Relaxed structures: Ga2Cu

In Ga2Cu, every Ga atom was replaced by Co, Ru or Ta. Each began in the structure of Ga2Cu, and the atoms and the lattice relaxed within its symmetry.

Co2Cu (P4/mmm), held on the lattice of Ga2Cu, spin-polarized, relaxed in PBE (VASP):
{"group": "P4/mmm", "cell": {"a": 4.2, "c": 2.919}, "sites": [["Co", "2e", 0, 0.5, 0.5], ["Cu", "1a", 0, 0, 0]]}
